Crystal record: Hg5S3Se2 (I-4m2)

Hg5S3Se2 was built from Cd5S3Se2 (I-4m2; itself made from CdS by substitution) by replacing Cd by Hg.

The DFT code relaxed the cell in PBEsol, with the DFT code's soft PAW datasets, plane waves to 420 eV, Gaussian smearing of 0.02 eV. A copy was also relaxed with the machine-learned potential PET-OMat-S and r2SCAN.

Computing times, on virtual CPUs of a shared Intel Xeon (Granite Rapids) server
Method | k-points | One run
PBEsol | 6×6×6 | 2 min on 1 CPU
r2SCAN | 6×6×6 | 69 s on 1 CPU
PET-OMat-S | n/a | under 1 s on 1 CPU
One run is the wall time to compute the 10-atom cell from scratch, at fixed geometry with those k-points, plus any analysis of its bands, orbitals and charges, which differs between methods.

The formation energy's elemental references include the S8 molecule.

The crystal is tetragonal (I-4m2). Its primitive cell in extended XYZ format, in Å:
10
Lattice="0 -4.2342 0 -4.2342 0 0 2.1171 -2.1171 -14.8969" pbc="T T T"
S 0 -2.117 -10.301
S 0 -2.117 -4.596
S -2.117 -4.234 -7.448
Se -2.117 -4.234 -13.314
Se -2.117 -4.234 -1.583
Hg 0 -4.234 -6.024
Hg -2.117 -2.117 -8.873
Hg 0 -4.234 -11.729
Hg 0 0 0
Hg -2.117 -2.117 -3.168

At 0 K, PBEsol finds no imaginary vibration at the zone centre.

Property | PBEsol | PET-OMat-S | r2SCAN
Formation energy (eV/atom) | −0.200 | −0.148 | n/a
Volume per atom (Å³) | 26.71 | 28.48 | 27.41
Bulk modulus (GPa) | 57 | 45 | 55
Shear modulus (GPa) | 15 | 16 | 14
Debye temperature from elasticity (K) | 156 | 161 | 151
Highest TO phonon at Γ (cm⁻¹) | 258 | 240 | 257

It has no band gap in PBEsol. The force field Stillinger-Weber disagrees on the highest TO phonon at Γ, giving 344 cm⁻¹.

A sample of this composition has been made, with a cell that fits F-43m (Voronin et al., 2001).